Crystal record: TiSnSe4 (C2/m)

The starting structure is that of SnSe2 (P-3m1), with 1/2 of the Sn replaced by Ti in one ordered arrangement.

We optimised the atoms and lattice with plane-wave PBE+D3(BJ) in VASP, keeping the symmetry.

Computing times, on virtual CPUs of a shared server
Method | k-points | One run
PBE+D3(BJ) (VASP) | 11×7×11 | 2.4 min on 4 CPUs
One run is the wall time to compute the 6-atom cell from scratch, at fixed geometry with those k-points, plus any analysis of its bands, orbitals and charges, which differs between methods.

The density of states is a broadened average over interpolated bands, and can be 20% or more from the value at the Fermi level itself.

The crystal is monoclinic (C2/m). Its primitive cell in extended XYZ format, in Å:
6
Lattice="0 3.6377 0 -3.0074 0 5.8913 3.6522 -1.8189 5.6035" pbc="T T T"
Ti 0 0 0
Se -0.684 0 4.776
Se -0.249 0 9.904
Se 0.894 1.819 1.591
Se 1.329 1.819 6.718
Sn -1.504 1.819 2.946

Property | PBE+D3(BJ)
Formation energy (eV/atom) | −0.675
Volume per atom (Å³) | 23.26
Density of states at E_F (states/eV per atom) | 0.34

It has no band gap in PBE+D3(BJ), and the states at the Fermi level are mainly Se p and Ti d.

At 0 K, local-orbital rev-vdW-DF2 in the program CP2K finds no imaginary vibration at the zone centre.